Computed properties of Ca3PbTe4 (Pm-3m)

Ca3PbTe4 was derived from CaTe (Fm-3m) by replacing 25% of the Ca by Pb in an ordered pattern.

Method
Structure relaxed by PBEsol in the program VASP. Relaxed separately: the machine-learned potential PET-OMAD-S.

Computing times, on virtual CPUs of a shared server
Method | k-points | One run
PBEsol (VASP) | 4×4×4 | 57 s on 1 CPU
PET-OMAD-S | n/a | under 1 s on 1 CPU
One run is the wall time to compute the 8-atom cell from scratch, at fixed geometry with those k-points, plus any analysis of its bands, orbitals and charges, which differs between methods.

Spin-orbit coupling is left out of the properties listed below, though the crystal holds Pb and Te. The thermal expansion is from quasi-harmonic theory to first order, for the perfect crystal. Against 85 measured crystals, PBEsol's mean coefficient was typically 8% off in insulators and 12% in metals, mostly too low, and one time in ten a quarter off or more. The phonons were computed in supercells, with k-meshes of their own. The learned potential's expansion is only a rough guide: typically 10% off PBEsol's, and at times a third or more.

Structure
The crystal is cubic (Pm-3m). Its primitive cell in JSON:
{"lattice_angstrom": [[0.0, -6.353, 0.0], [0.0, 0.0, 6.353], [-6.353, 0.0, 0.0]], "species": ["Pb", "Ca", "Ca", "Ca", "Te", "Te", "Te", "Te"], "fractional": [[0.0, 0.0, 0.0], [0.0, 0.5, 0.5], [0.5, 0.0, 0.5], [0.5, 0.5, 0.0], [0.5, 0.5, 0.5], [0.5, 0.0, 0.0], [0.0, 0.5, 0.0], [0.0, 0.0, 0.5]]}

Stability
At 0 K, PBEsol finds no imaginary vibration at the zone centre.

Properties
Method | Band gap (eV) | Formation energy (eV/atom) | Volume per atom (Å³) | Mean linear thermal expansion coefficient at 300 K (10⁻⁶/K)
PBEsol | 1.21 | −1.318 | 32.05 | 17.1
PET-OMAD-S | n/a | −1.331 | 31.85 | 18.5

In PBEsol the gap is direct in this ordered cell; the valence edge is mainly Te p and Pb s; the conduction edge is mainly Pb p.